Relaxed structures from a DFT study of interstitial H in Si (Fd-3m)

They can include metastable forms and reference structures, such as a clean host or a free molecule. Learned potentials proposed many of the starting structures, and made any amorphous part.

A periodic cell (HSi128, charge +1), relaxed in r2SCAN:
129
Lattice="10.8887 -10.8887 0 10.8887 0 10.8887 0 -10.8887 10.8887" pbc="T T T"
Si 7.448 -6.083 2.06
Si 4.769 -3.406 2.053
Si 2.096 -0.734 2.071
Si 9.98 -8.613 2.267
Si 11.561 -12.942 3.406
Si 8.802 -10.239 3.449
Si 6.111 -7.482 3.404
Si 3.398 -4.766 3.402
Si 10.218 -11.574 4.776
Si 12.931 -8.851 4.775
Si 7.466 -8.83 4.784
Si 4.758 -6.12 4.77
Si 10.19 -6.085 4.801
Si 2.045 -3.403 4.767
Si 7.479 -3.392 4.772
Si 4.762 -0.68 4.769
Si 11.567 -15.652 6.123
Si 8.847 -12.938 6.126
Si 14.288 -12.926 6.128
Si 6.125 -10.217 6.124
Si 11.567 -10.205 6.133
Si 3.397 -7.484 6.124
Si 8.845 -7.482 6.139
Si 6.122 -4.761 6.127
Si 10.212 -14.293 7.488
Si 7.493 -11.57 7.486
Si 12.929 -11.567 7.49
Si 4.783 -8.837 7.466
Si 10.207 -8.845 7.493
Si 15.652 -8.848 7.488
Si 2.041 -6.119 7.487
Si 7.481 -6.12 7.492
Si 12.931 -6.128 7.488
Si 4.762 -3.4 7.487
Si 10.198 -3.406 7.479
Si 7.478 -0.678 7.487
Si 11.564 -18.376 8.839
Si 8.847 -15.655 8.844
Si 14.289 -15.648 8.849
Si 6.133 -12.936 8.841
Si 11.569 -12.929 8.848
Si 17.01 -12.927 8.849
Si 3.446 -10.226 8.803
Si 8.848 -10.209 8.85
Si 14.29 -10.206 8.848
Si 6.125 -7.484 8.851
Si 11.57 -7.486 8.85
Si 8.847 -4.764 8.851
Si 2.11 -8.833 10.138
Si 10.217 -17.005 10.209
Si 7.493 -14.289 10.207
Si 12.93 -14.288 10.209
Si 4.781 -11.571 10.203
Si 10.211 -11.568 10.209
Si 15.649 -11.568 10.209
Si 18.363 -8.852 10.208
Si 7.489 -8.845 10.207
Si 12.93 -8.848 10.209
Si 4.762 -6.121 10.208
Si 10.207 -6.127 10.208
Si 15.649 -6.128 10.209
Si 7.481 -3.403 10.206
Si 12.931 -3.415 10.206
Si 10.181 -0.732 10.154
Si 0.91 -10.434 11.341
Si 8.78 -18.307 11.548
Si 14.298 -18.377 11.573
Si 17.013 -15.653 11.57
Si 6.111 -15.635 11.558
Si 11.568 -15.645 11.572
Si 3.43 -12.956 11.552
Si 8.849 -12.926 11.569
Si 14.291 -12.929 11.57
Si 19.733 -12.941 11.576
Si 6.131 -10.207 11.567
Si 11.569 -10.207 11.57
Si 17.005 -10.207 11.57
Si 8.848 -7.486 11.57
Si 14.288 -7.486 11.569
Si 11.569 -4.77 11.568
H 10.948 -20.279 12.174
Si 12.93 -17.008 12.922
Si 10.209 -14.283 12.931
Si 15.651 -14.292 12.928
Si 7.489 -11.566 12.93
Si 12.93 -11.568 12.928
Si 18.364 -11.573 12.921
Si 4.771 -8.847 12.928
Si 10.209 -8.846 12.93
Si 15.646 -8.847 12.931
Si 7.487 -6.125 12.929
Si 12.929 -6.128 12.931
Si 10.209 -3.411 12.928
Si 14.3 -21.084 14.294
Si 17.017 -18.374 14.29
Si 14.296 -15.656 14.29
Si 19.736 -15.656 14.29
Si 8.842 -15.631 14.296
Si 6.126 -12.921 14.292
Si 11.571 -12.926 14.291
Si 17.014 -12.937 14.291
Si 8.848 -10.204 14.29
Si 14.288 -10.209 14.29
Si 11.568 -7.486 14.291
Si 11.588 -18.311 14.356
Si 12.932 -14.291 15.645
Si 10.208 -11.566 15.65
Si 15.653 -11.57 15.646
Si 15.657 -17.016 15.651
Si 18.377 -14.296 15.65
Si 7.487 -8.847 15.651
Si 12.93 -8.846 15.65
Si 10.209 -6.125 15.651
Si 17.012 -21.092 17.012
Si 14.296 -18.372 17.015
Si 19.737 -18.375 17.01
Si 17.015 -15.654 17.013
Si 11.579 -15.637 17.026
Si 8.845 -12.92 17.014
Si 14.297 -12.936 17.004
Si 11.57 -10.208 17.007
Si 18.378 -17.017 18.371
Si 15.655 -14.293 18.372
Si 12.936 -11.572 18.357
Si 10.211 -8.848 18.367
Si 19.732 -21.085 19.726
Si 17.013 -18.371 19.733
Si 14.295 -15.656 19.731
Si 11.585 -12.955 19.707

A periodic cell (HSi128, charge -1), relaxed in r2SCAN:
129
Lattice="10.8887 -10.8887 0 10.8887 0 10.8887 0 -10.8887 10.8887" pbc="T T T"
Si 10.171 -8.829 2.009
Si 7.504 -6.161 2.01
Si 4.766 -3.403 2.047
Si 2.042 -0.678 2.047
Si 11.569 -12.93 3.406
Si 8.852 -10.203 3.399
Si 6.129 -7.48 3.4
Si 3.402 -4.764 3.406
Si 10.206 -11.566 4.765
Si 7.484 -8.849 4.762
Si 12.918 -8.844 4.756
Si 4.767 -6.126 4.765
Si 10.204 -6.13 4.755
Si 2.043 -3.401 4.77
Si 7.49 -3.414 4.756
Si 4.771 -0.674 4.776
Si 11.569 -15.652 6.128
Si 8.846 -12.933 6.123
Si 14.294 -12.927 6.133
Si 6.123 -10.21 6.123
Si 11.572 -10.211 6.126
Si 3.4 -7.487 6.123
Si 8.845 -7.488 6.124
Si 6.122 -4.761 6.126
Si 10.208 -14.291 7.491
Si 7.483 -11.573 7.486
Si 12.935 -11.561 7.497
Si 4.76 -8.85 7.486
Si 10.208 -8.849 7.486
Si 15.662 -8.843 7.497
Si 2.043 -6.125 7.491
Si 7.484 -6.125 7.486
Si 12.928 -6.131 7.48
Si 4.772 -3.398 7.497
Si 10.202 -3.404 7.479
Si 7.49 -0.67 7.498
Si 14.29 -15.647 8.846
Si 6.124 -12.935 8.849
Si 11.574 -12.932 8.846
Si 3.398 -10.21 8.849
Si 8.846 -10.211 8.847
Si 6.122 -7.487 8.847
Si 11.569 -7.487 8.848
Si 8.845 -4.764 8.848
Si 11.566 -18.365 8.853
Si 8.856 -15.655 8.853
Si 17.018 -12.919 8.854
Si 14.302 -10.203 8.854
H 17.199 -10.032 9.034
Si 18.187 -9.036 10.018
Si 10.171 -17.051 10.229
Si 7.486 -14.297 10.211
Si 12.917 -14.305 10.216
Si 4.761 -11.572 10.209
Si 10.209 -11.573 10.21
Si 15.655 -11.567 10.217
Si 7.483 -8.85 10.209
Si 12.93 -8.85 10.209
Si 2.036 -8.848 10.21
Si 4.76 -6.124 10.209
Si 10.207 -6.126 10.209
Si 15.648 -6.104 10.213
Si 7.482 -3.403 10.209
Si 12.928 -3.405 10.207
Si 10.229 -0.685 10.212
Si 8.75 -18.47 11.475
Si 11.566 -21.093 11.58
Si 14.288 -18.376 11.571
Si 6.129 -15.655 11.581
Si 11.548 -15.674 11.556
Si 17.011 -15.652 11.571
Si 3.4 -12.933 11.572
Si 8.846 -12.934 11.57
Si 14.283 -12.938 11.558
Si 19.733 -12.925 11.568
Si 6.122 -10.211 11.572
Si 11.569 -10.21 11.571
Si 16.985 -10.235 11.621
Si 8.845 -7.488 11.57
Si 14.297 -7.488 11.569
Si 11.568 -4.765 11.571
Si 12.917 -17.018 12.928
Si 10.204 -14.305 12.929
Si 15.641 -14.294 12.928
Si 7.485 -11.573 12.934
Si 12.927 -11.581 12.929
Si 4.76 -8.849 12.934
Si 10.208 -8.85 12.933
Si 7.483 -6.125 12.933
Si 12.932 -6.128 12.93
Si 10.205 -3.4 12.93
Si 18.374 -11.574 12.951
Si 15.648 -8.848 12.951
Si 14.291 -21.1 14.3
Si 11.549 -18.389 14.274
Si 17.012 -18.375 14.294
Si 8.832 -15.672 14.275
Si 14.286 -15.66 14.288
Si 19.736 -15.653 14.293
Si 6.122 -12.93 14.3
Si 11.562 -12.935 14.288
Si 17.009 -12.939 14.291
Si 8.846 -10.209 14.294
Si 14.282 -10.212 14.291
Si 11.569 -7.486 14.293
Si 12.925 -14.297 15.65
Si 15.643 -17.02 15.654
Si 18.368 -14.294 15.651
Si 10.203 -11.579 15.654
Si 15.649 -11.573 15.651
Si 12.928 -8.854 15.651
Si 7.485 -8.848 15.655
Si 10.206 -6.127 15.658
Si 17.02 -21.09 17.026
Si 14.287 -18.39 17.011
Si 19.734 -18.376 17.023
Si 11.563 -15.658 17.012
Si 17.009 -15.652 17.006
Si 8.831 -12.934 17.011
Si 14.287 -12.934 17.012
Si 11.57 -10.213 17.006
Si 18.376 -16.99 18.372
Si 15.649 -14.294 18.374
Si 12.928 -11.573 18.374
Si 10.233 -8.846 18.371
Si 19.795 -21.122 19.709
Si 16.987 -18.316 19.71
Si 14.282 -15.653 19.734
Si 11.569 -12.94 19.734

A periodic cell (HSi128, atomic moments summing to 0.2 μB), relaxed in r2SCAN:
129
Lattice="10.8887 -10.8887 0 10.8887 0 10.8887 0 -10.8887 10.8887" pbc="T T T"
Si 4.771 -3.408 2.046
Si 7.457 -6.09 2.052
Si 2.098 -0.734 2.053
Si 9.963 -8.596 2.291
Si 11.564 -12.933 3.4
Si 6.115 -7.481 3.403
Si 3.402 -4.765 3.403
Si 8.79 -10.22 3.459
Si 10.216 -11.566 4.766
Si 12.928 -8.851 4.766
Si 7.458 -8.834 4.791
Si 4.761 -6.121 4.768
Si 10.198 -6.087 4.795
Si 2.043 -3.401 4.764
Si 7.482 -3.393 4.77
Si 4.762 -0.678 4.765
Si 11.569 -15.652 6.124
Si 8.847 -12.928 6.121
Si 14.289 -12.927 6.126
Si 6.118 -10.213 6.129
Si 11.566 -10.202 6.13
Si 3.401 -7.484 6.124
Si 8.846 -7.481 6.132
Si 6.123 -4.76 6.126
Si 10.21 -14.288 7.484
Si 7.49 -11.567 7.485
Si 12.929 -11.566 7.487
Si 4.781 -8.84 7.472
Si 10.206 -8.842 7.492
Si 15.652 -8.845 7.485
Si 2.042 -6.123 7.487
Si 7.484 -6.121 7.488
Si 12.93 -6.124 7.485
Si 4.763 -3.4 7.488
Si 10.202 -3.411 7.477
Si 7.485 -0.678 7.488
Si 11.564 -18.375 8.843
Si 8.849 -15.651 8.843
Si 14.29 -15.65 8.848
Si 6.132 -12.932 8.84
Si 11.569 -12.927 8.846
Si 17.013 -12.927 8.85
Si 3.44 -10.216 8.809
Si 8.848 -10.207 8.847
Si 14.29 -10.204 8.847
Si 6.127 -7.483 8.847
Si 11.571 -7.483 8.847
Si 8.846 -4.764 8.847
Si 2.108 -8.835 10.142
Si 10.195 -0.739 10.148
Si 10.214 -17.007 10.209
Si 7.49 -14.288 10.206
Si 12.93 -14.288 10.208
Si 4.777 -11.57 10.203
Si 10.21 -11.566 10.208
Si 15.651 -11.565 10.208
Si 7.488 -8.844 10.205
Si 12.929 -8.846 10.208
Si 18.371 -8.85 10.209
Si 4.764 -6.122 10.208
Si 10.207 -6.125 10.206
Si 15.651 -6.124 10.207
Si 7.486 -3.402 10.207
Si 12.933 -3.411 10.204
Si 0.931 -10.453 11.312
Si 14.295 -18.375 11.573
Si 8.788 -18.312 11.557
Si 17.014 -15.651 11.569
Si 6.115 -15.638 11.563
Si 11.567 -15.644 11.571
Si 3.431 -12.955 11.556
Si 8.848 -12.926 11.567
Si 14.292 -12.927 11.569
Si 19.737 -12.933 11.573
Si 6.133 -10.208 11.564
Si 11.57 -10.207 11.569
Si 17.008 -10.203 11.571
Si 8.848 -7.485 11.567
Si 14.29 -7.484 11.567
Si 11.572 -4.771 11.565
H 10.902 -20.385 12.231
Si 12.93 -17.008 12.924
Si 10.208 -14.282 12.932
Si 15.654 -14.288 12.928
Si 7.489 -11.567 12.931
Si 12.931 -11.568 12.929
Si 18.372 -11.566 12.923
Si 4.771 -8.848 12.925
Si 10.209 -8.845 12.928
Si 15.646 -8.844 12.932
Si 7.488 -6.124 12.928
Si 12.931 -6.126 12.931
Si 10.212 -3.408 12.925
Si 14.296 -21.088 14.288
Si 17.016 -18.373 14.289
Si 14.294 -15.651 14.289
Si 19.738 -15.653 14.289
Si 8.844 -15.635 14.294
Si 6.126 -12.924 14.291
Si 11.571 -12.926 14.292
Si 17.016 -12.929 14.29
Si 8.849 -10.204 14.29
Si 14.29 -10.208 14.291
Si 11.57 -7.487 14.29
Si 11.581 -18.309 14.352
Si 15.654 -17.014 15.649
Si 12.933 -14.289 15.648
Si 18.377 -14.291 15.649
Si 15.653 -11.569 15.649
Si 10.208 -11.567 15.65
Si 7.487 -8.846 15.651
Si 12.932 -8.845 15.651
Si 10.211 -6.124 15.651
Si 17.015 -21.094 17.013
Si 14.291 -18.372 17.011
Si 19.738 -18.374 17.011
Si 17.015 -15.652 17.01
Si 11.576 -15.636 17.023
Si 8.848 -12.924 17.013
Si 14.295 -12.932 17.007
Si 11.573 -10.209 17.006
Si 18.377 -17.014 18.372
Si 15.655 -14.291 18.371
Si 12.935 -11.57 18.364
Si 10.213 -8.848 18.367
Si 19.738 -21.087 19.731
Si 17.015 -18.372 19.733
Si 14.295 -15.654 19.73
Si 11.58 -12.958 19.703

A periodic cell (HSi54, charge -1), relaxed in r2SCAN:
55
Lattice="8.1665 -8.1665 0 8.1665 0 8.1665 0 -8.1665 8.1665" pbc="T T T"
Si 7.494 -6.124 2.044
Si 4.765 -3.403 2.036
Si 2.046 -0.675 2.044
Si 8.839 -10.21 3.404
Si 6.123 -7.493 3.404
Si 3.403 -4.765 3.408
Si 7.466 -8.867 4.772
Si 4.769 -6.125 4.764
Si 10.208 -6.127 4.759
Si 2.042 -3.398 4.763
Si 7.494 -3.4 4.764
Si 4.768 -0.675 4.762
Si 8.854 -12.928 6.135
Si 6.087 -10.247 6.121
Si 11.569 -10.203 6.136
Si 3.404 -7.479 6.137
Si 8.842 -7.494 6.12
Si 6.13 -4.765 6.136
Si 7.48 -11.568 7.479
Si 4.767 -8.855 7.478
Si 10.189 -8.856 7.49
Si 2.07 -6.096 7.487
Si 7.479 -6.144 7.489
Si 12.933 -6.127 7.471
Si 4.761 -3.406 7.487
Si 10.208 -3.401 7.471
Si 7.49 -0.676 7.491
Si 8.864 -15.639 8.845
Si 6.126 -12.937 8.848
Si 3.398 -10.208 8.847
Si 11.567 -7.491 8.843
Si 8.842 -4.766 8.841
Si 11.587 -12.916 8.894
Si 8.823 -10.215 8.867
Si 14.29 -10.21 8.854
Si 6.118 -7.511 8.862
Si 10.231 -11.561 10.21
Si 12.917 -8.851 10.207
Si 7.483 -8.848 10.2
Si 4.777 -6.106 10.209
Si 10.207 -6.125 10.2
Si 7.481 -3.417 10.206
H 12.2 -12.298 10.971
Si 11.582 -15.646 11.571
Si 8.856 -12.919 11.572
Si 14.287 -12.948 11.578
Si 6.128 -10.208 11.575
Si 11.549 -10.21 11.579
Si 8.85 -7.485 11.574
Si 12.905 -11.594 12.861
Si 10.21 -8.812 12.921
Si 7.519 -6.124 12.917
Si 14.31 -15.647 14.286
Si 11.573 -12.927 14.284
Si 8.853 -10.189 14.288

A periodic cell (HSi54, atomic moments summing to 0.4 μB), relaxed in r2SCAN:
55
Lattice="8.1665 -8.1665 0 8.1665 0 8.1665 0 -8.1665 8.1665" pbc="T T T"
Si 7.481 -6.114 2.026
Si 4.73 -3.394 2.07
Si 2.031 -0.688 2.058
Si 8.831 -10.209 3.43
Si 6.125 -7.478 3.401
Si 3.385 -4.774 3.44
Si 7.474 -8.837 4.769
Si 4.768 -6.132 4.771
Si 10.197 -6.123 4.771
Si 2.028 -3.398 4.793
Si 7.478 -3.405 4.774
Si 4.749 -0.681 4.783
Si 6.092 -10.185 6.121
Si 3.431 -7.519 6.13
Si 8.836 -7.484 6.139
Si 6.119 -4.767 6.141
Si 8.834 -12.977 6.166
Si 11.56 -10.21 6.153
Si 7.429 -11.546 7.491
Si 4.761 -8.856 7.496
Si 10.194 -8.844 7.498
Si 2.079 -6.173 7.474
Si 7.478 -6.127 7.499
Si 12.913 -6.123 7.5
Si 4.761 -3.407 7.5
Si 10.196 -3.402 7.5
Si 7.482 -0.684 7.502
H 8.272 -13.253 7.723
Si 8.854 -15.655 8.857
Si 6.087 -12.914 8.874
Si 11.565 -12.947 8.853
Si 3.388 -10.206 8.866
Si 8.829 -10.214 8.854
Si 14.286 -10.212 8.868
Si 6.116 -7.493 8.861
Si 11.552 -7.485 8.87
Si 8.837 -4.766 8.869
Si 10.191 -11.586 10.197
Si 7.471 -8.855 10.221
Si 12.921 -8.847 10.216
Si 4.756 -6.132 10.221
Si 10.191 -6.127 10.232
Si 7.478 -3.407 10.228
Si 11.558 -15.657 11.588
Si 8.834 -12.933 11.579
Si 14.279 -12.931 11.593
Si 6.109 -10.209 11.594
Si 11.552 -10.22 11.565
Si 8.836 -7.496 11.596
Si 12.91 -11.567 12.936
Si 10.208 -8.86 12.938
Si 7.459 -6.141 12.95
Si 14.275 -15.661 14.324
Si 11.555 -12.929 14.31
Si 8.839 -10.209 14.308

A periodic cell (HSi54, atomic moments summing to 0.3 μB), relaxed in r2SCAN:
55
Lattice="8.1665 -8.1665 0 8.1665 0 8.1665 0 -8.1665 8.1665" pbc="T T T"
H 6.776 -5.509 1.324
Si 2.059 -0.7 2.041
Si 4.714 -3.358 2.057
Si 7.736 -6.384 2.266
Si 8.853 -10.215 3.408
Si 3.398 -4.774 3.407
Si 6.104 -7.54 3.453
Si 7.491 -8.867 4.776
Si 4.768 -6.121 4.762
Si 10.211 -6.132 4.76
Si 2.041 -3.41 4.763
Si 7.476 -3.405 4.757
Si 4.767 -0.674 4.761
Si 8.848 -12.943 6.129
Si 6.12 -10.205 6.117
Si 11.571 -10.208 6.121
Si 3.409 -7.488 6.129
Si 8.846 -7.487 6.131
Si 6.127 -4.767 6.131
Si 7.511 -11.528 7.44
Si 12.871 -6.142 7.429
Si 4.764 -8.852 7.484
Si 10.211 -8.848 7.479
Si 2.051 -6.125 7.484
Si 7.489 -6.128 7.485
Si 4.764 -3.401 7.477
Si 10.208 -3.403 7.478
Si 7.482 -0.685 7.483
Si 5.867 -12.682 8.611
Si 8.907 -15.712 8.837
Si 11.579 -12.935 8.848
Si 3.396 -10.208 8.846
Si 14.297 -10.218 8.849
Si 6.12 -7.485 8.846
Si 8.846 -4.76 8.845
Si 8.849 -10.201 8.856
Si 11.563 -7.485 8.857
Si 10.216 -11.569 10.194
Si 12.932 -8.854 10.194
Si 7.484 -8.838 10.204
Si 4.766 -6.13 10.207
Si 10.2 -6.122 10.204
Si 7.493 -3.406 10.208
Si 11.568 -15.656 11.569
Si 8.887 -12.909 11.605
Si 14.29 -12.93 11.568
Si 6.129 -10.201 11.571
Si 11.566 -10.205 11.571
Si 8.85 -7.488 11.576
Si 12.927 -11.571 12.917
Si 10.208 -8.847 12.934
Si 7.486 -6.124 12.922
Si 14.298 -15.647 14.295
Si 11.547 -12.928 14.27
Si 8.842 -10.213 14.292

A periodic cell (HSi54, charge +1), relaxed in HSE06:
55
Lattice="8.1665 -8.1665 0 8.1665 0 8.1665 0 -8.1665 8.1665" pbc="T T T"
Si 4.739 -3.374 2.056
Si 2.082 -0.72 2.067
Si 7.264 -5.909 2.278
Si 8.831 -10.22 3.404
Si 6.079 -7.543 3.45
Si 3.388 -4.761 3.402
Si 7.499 -8.858 4.78
Si 4.761 -6.103 4.76
Si 10.207 -6.132 4.777
Si 2.039 -3.396 4.761
Si 7.464 -3.377 4.78
Si 4.753 -0.671 4.761
Si 8.839 -12.932 6.113
Si 6.128 -10.224 6.132
Si 11.565 -10.204 6.125
Si 3.435 -7.512 6.096
Si 8.844 -7.484 6.14
Si 6.126 -4.764 6.137
Si 2.113 -6.092 7.411
Si 7.44 -0.728 7.434
Si 7.503 -11.569 7.489
Si 4.78 -8.851 7.482
Si 10.207 -8.849 7.48
Si 7.485 -6.123 7.486
Si 12.921 -6.137 7.489
Si 4.757 -3.399 7.474
Si 10.207 -3.412 7.485
Si 9.067 -15.863 8.607
Si 6.066 -12.875 8.835
Si 3.41 -10.215 8.835
Si 6.129 -7.486 8.848
Si 8.847 -4.768 8.85
Si 11.583 -12.93 8.859
Si 8.844 -10.197 8.852
Si 14.284 -10.226 8.862
Si 11.554 -7.486 8.851
H 8.242 -14.805 9.436
Si 10.208 -11.56 10.189
Si 12.909 -8.857 10.19
Si 7.484 -8.842 10.205
Si 4.776 -6.125 10.202
Si 10.203 -6.125 10.205
Si 7.485 -3.415 10.202
Si 11.574 -15.631 11.571
Si 8.879 -12.871 11.633
Si 14.289 -12.93 11.574
Si 6.119 -10.188 11.574
Si 11.571 -10.221 11.576
Si 8.846 -7.487 11.568
Si 12.932 -11.576 12.931
Si 10.209 -8.849 12.911
Si 7.487 -6.127 12.915
Si 14.285 -15.637 14.281
Si 11.573 -12.932 14.299
Si 8.865 -10.217 14.284

A periodic cell (HSi54, net moment 1 μB), relaxed in HSE06:
55
Lattice="8.1665 -8.1665 0 8.1665 0 8.1665 0 -8.1665 8.1665" pbc="T T T"
Si 4.748 -3.382 2.042
Si 2.091 -0.73 2.059
Si 7.239 -5.86 2.266
Si 8.842 -10.218 3.406
Si 6.087 -7.511 3.438
Si 3.403 -4.761 3.402
Si 7.497 -8.846 4.759
Si 4.761 -6.119 4.76
Si 10.203 -6.127 4.762
Si 2.041 -3.408 4.76
Si 7.481 -3.382 4.775
Si 4.766 -0.674 4.762
Si 8.839 -12.934 6.127
Si 6.127 -10.203 6.126
Si 11.568 -10.208 6.122
Si 3.424 -7.488 6.104
Si 8.845 -7.483 6.133
Si 6.126 -4.763 6.13
Si 2.098 -6.105 7.429
Si 7.463 -0.727 7.439
Si 7.491 -11.562 7.481
Si 4.764 -8.846 7.479
Si 10.209 -8.849 7.477
Si 7.483 -6.121 7.485
Si 12.923 -6.124 7.484
Si 4.762 -3.403 7.478
Si 10.207 -3.397 7.484
Si 0.936 -7.742 8.611
Si 6.065 -12.866 8.835
Si 3.408 -10.211 8.846
Si 8.841 -10.198 8.85
Si 6.126 -7.49 8.845
Si 11.559 -7.482 8.849
Si 8.851 -4.765 8.846
Si 11.575 -12.932 8.857
Si 14.289 -10.217 8.856
H 8.197 -14.905 9.488
Si 10.207 -11.561 10.194
Si 7.481 -8.843 10.208
Si 12.923 -8.847 10.193
Si 4.772 -6.128 10.204
Si 10.206 -6.12 10.207
Si 7.488 -3.412 10.203
Si 11.573 -15.644 11.574
Si 8.865 -12.872 11.621
Si 14.288 -12.928 11.576
Si 6.121 -10.204 11.573
Si 11.571 -10.21 11.572
Si 8.848 -7.487 11.569
Si 12.93 -11.569 12.933
Si 10.21 -8.846 12.919
Si 7.486 -6.125 12.921
Si 14.291 -15.641 14.296
Si 11.562 -12.929 14.297
Si 8.851 -10.213 14.284

A periodic cell (HSi54, charge -1), relaxed in HSE06:
55
Lattice="8.1665 -8.1665 0 8.1665 0 8.1665 0 -8.1665 8.1665" pbc="T T T"
Si 7.312 -6.297 1.824
Si 4.765 -3.345 2.057
Si 2.096 -0.676 2.057
Si 8.87 -10.19 3.419
Si 6.11 -7.498 3.434
Si 3.418 -4.738 3.418
Si 10.181 -6.098 4.741
Si 7.508 -3.425 4.743
Si 7.498 -8.828 4.772
Si 4.78 -6.109 4.772
Si 2.055 -3.387 4.788
Si 4.793 -0.648 4.797
Si 6.131 -10.194 6.12
Si 3.412 -7.476 6.119
Si 8.865 -7.476 6.14
Si 6.132 -4.744 6.142
Si 8.853 -12.92 6.152
Si 11.587 -10.185 6.154
Si 7.486 -11.536 7.488
Si 4.774 -8.833 7.482
Si 10.222 -8.826 7.514
Si 2.071 -6.122 7.487
Si 7.497 -6.112 7.492
Si 12.95 -6.103 7.515
Si 4.781 -3.385 7.512
Si 10.215 -3.391 7.478
Si 7.501 -0.656 7.516
Si 8.929 -15.687 8.85
H 14.577 -7.204 8.848
Si 11.571 -12.915 8.87
Si 6.088 -12.846 8.85
Si 3.414 -10.194 8.853
Si 8.858 -10.202 8.871
Si 14.306 -10.185 8.878
Si 6.132 -7.473 8.86
Si 11.59 -7.467 8.878
Si 8.859 -4.747 8.862
Si 10.159 -11.615 10.241
Si 12.916 -8.857 10.241
Si 7.494 -8.833 10.221
Si 4.773 -6.112 10.222
Si 10.22 -6.107 10.221
Si 7.5 -3.388 10.222
Si 8.725 -13.045 11.498
Si 11.587 -15.636 11.607
Si 14.299 -12.914 11.591
Si 6.138 -10.186 11.606
Si 11.545 -10.229 11.573
Si 8.859 -7.474 11.591
Si 12.917 -11.565 12.942
Si 10.207 -8.857 12.942
Si 7.492 -6.114 12.944
Si 14.312 -15.627 14.342
Si 11.554 -12.941 14.302
Si 8.83 -10.219 14.303

A periodic cell (HSi54, charge +1), relaxed in DD-RSH-CAM:
55
Lattice="8.1665 -8.1665 0 8.1665 0 8.1665 0 -8.1665 8.1665" pbc="T T T"
Si 4.739 -3.374 2.055
Si 2.08 -0.718 2.067
Si 7.265 -5.911 2.277
Si 8.83 -10.22 3.404
Si 6.08 -7.545 3.45
Si 3.388 -4.761 3.402
Si 7.5 -8.859 4.781
Si 4.761 -6.103 4.759
Si 10.208 -6.132 4.778
Si 2.039 -3.396 4.76
Si 7.464 -3.377 4.78
Si 4.752 -0.671 4.761
Si 8.839 -12.932 6.113
Si 6.129 -10.225 6.133
Si 11.565 -10.203 6.124
Si 3.435 -7.512 6.097
Si 8.844 -7.484 6.14
Si 6.126 -4.764 6.137
Si 2.113 -6.09 7.411
Si 7.439 -0.728 7.434
Si 7.503 -11.569 7.49
Si 4.78 -8.852 7.482
Si 10.207 -8.849 7.479
Si 7.485 -6.123 7.486
Si 12.921 -6.137 7.489
Si 4.757 -3.398 7.473
Si 10.207 -3.412 7.485
Si 9.065 -15.86 8.607
Si 6.067 -12.876 8.835
Si 3.409 -10.214 8.836
Si 6.129 -7.486 8.848
Si 11.584 -12.93 8.859
Si 8.844 -10.196 8.852
Si 14.283 -10.226 8.863
Si 11.554 -7.486 8.851
Si 8.847 -4.768 8.85
H 8.242 -14.805 9.436
Si 10.208 -11.56 10.188
Si 12.908 -8.858 10.189
Si 7.484 -8.842 10.205
Si 4.776 -6.125 10.202
Si 10.203 -6.125 10.205
Si 7.485 -3.416 10.202
Si 11.573 -15.63 11.571
Si 8.881 -12.871 11.632
Si 14.289 -12.93 11.575
Si 6.119 -10.188 11.574
Si 11.571 -10.222 11.577
Si 8.846 -7.487 11.568
Si 12.932 -11.576 12.931
Si 10.209 -8.849 12.911
Si 7.487 -6.127 12.915
Si 14.285 -15.636 14.281
Si 11.573 -12.933 14.3
Si 8.865 -10.216 14.285

A periodic cell (HSi54, net moment 1 μB), relaxed in DD-RSH-CAM:
55
Lattice="8.1665 -8.1665 0 8.1665 0 8.1665 0 -8.1665 8.1665" pbc="T T T"
Si 4.748 -3.383 2.041
Si 2.089 -0.728 2.061
Si 7.242 -5.865 2.264
Si 8.841 -10.219 3.408
Si 6.088 -7.516 3.439
Si 3.404 -4.761 3.403
Si 7.498 -8.847 4.76
Si 4.763 -6.118 4.759
Si 10.204 -6.128 4.763
Si 2.042 -3.409 4.76
Si 7.481 -3.383 4.774
Si 4.765 -0.675 4.761
Si 8.838 -12.933 6.126
Si 6.126 -10.203 6.127
Si 11.568 -10.208 6.121
Si 3.423 -7.488 6.104
Si 8.845 -7.484 6.134
Si 6.127 -4.763 6.131
Si 2.097 -6.1 7.428
Si 7.459 -0.726 7.439
Si 7.492 -11.561 7.48
Si 4.764 -8.847 7.479
Si 10.209 -8.849 7.477
Si 7.483 -6.121 7.485
Si 12.922 -6.125 7.483
Si 4.762 -3.402 7.477
Si 10.207 -3.396 7.484
Si 0.932 -7.737 8.613
Si 6.067 -12.868 8.833
Si 3.407 -10.21 8.846
Si 8.841 -10.197 8.85
Si 6.126 -7.49 8.846
Si 11.558 -7.482 8.849
Si 8.851 -4.765 8.846
Si 11.576 -12.931 8.858
Si 14.289 -10.218 8.858
H 8.198 -14.903 9.487
Si 10.208 -11.56 10.192
Si 7.48 -8.843 10.208
Si 12.922 -8.848 10.192
Si 4.773 -6.128 10.204
Si 10.206 -6.119 10.207
Si 7.489 -3.412 10.203
Si 11.574 -15.643 11.575
Si 8.868 -12.873 11.622
Si 14.288 -12.928 11.577
Si 6.121 -10.204 11.573
Si 11.571 -10.211 11.573
Si 8.848 -7.487 11.569
Si 12.93 -11.569 12.933
Si 10.21 -8.846 12.917
Si 7.486 -6.125 12.92
Si 14.29 -15.64 14.294
Si 11.562 -12.928 14.298
Si 8.852 -10.212 14.285
